GaSc2BBi4 (P3m1)

This crystal was modelled from GaAl2BN4 (P3m1; itself made from GaN by substitution) by replacing N by Bi, then replacing Al by Sc.

How was it computed?
PBE: plane-wave DFT (VASP), gave the structure
PET-OMat-S: machine-learned potential, relaxed for itself

Computing times, on virtual CPUs of a shared server
Method | k-points | One run
PBE (VASP) | 11×11×3 | 3.6 min on 4 CPUs
PET-OMat-S | n/a | under 1 s on 1 CPU
One run is the wall time to compute the 8-atom cell from scratch, at fixed geometry with those k-points, plus any analysis of its bands, orbitals and charges, which differs between methods.

A machine-learned potential finds that this structure, once disturbed, distorts and gains at least 187 meV per atom. The density of states is a broadened average over interpolated bands, and can be 20% or more from the value at the Fermi level itself. The orbitals' densities at the program's own Fermi level add up to more than the PBE density of states. Two such values in three are over 10% too low, and some by half.

Where are the atoms?
The crystal is trigonal (P3m1). Its primitive cell in POSCAR format:
GaSc2BBi4
1.0
4.3342 0 0
-2.1671 3.7535 0
0 0 15.7652
B Bi Sc Ga
1 4 2 1
Direct
0 0 0.2468
0 0 0.3987
0.6667 0.3333 0.2021
0 0 0.9519
0.6667 0.3333 0.6739
0.6667 0.3333 0.4892
0 0 0.7628
0.6667 0.3333 0.0244

What does the calculation predict?
Property | PBE | PET-OMat-S
Formation energy (eV/atom) | 0.233 | 0.255
Volume per atom (Å³) | 32.06 | 31.91
Density of states at E_F (states/eV per atom) | 0.16 | n/a

It has no band gap in PBE, and the states at the Fermi level are mainly Sc d and Bi p.

What is known of its stability?
At 0 K, PET-OMat-S finds it unstable, with imaginary vibration at the zone centre (down to 26i cm⁻¹). In PBE it is unstable against its elements.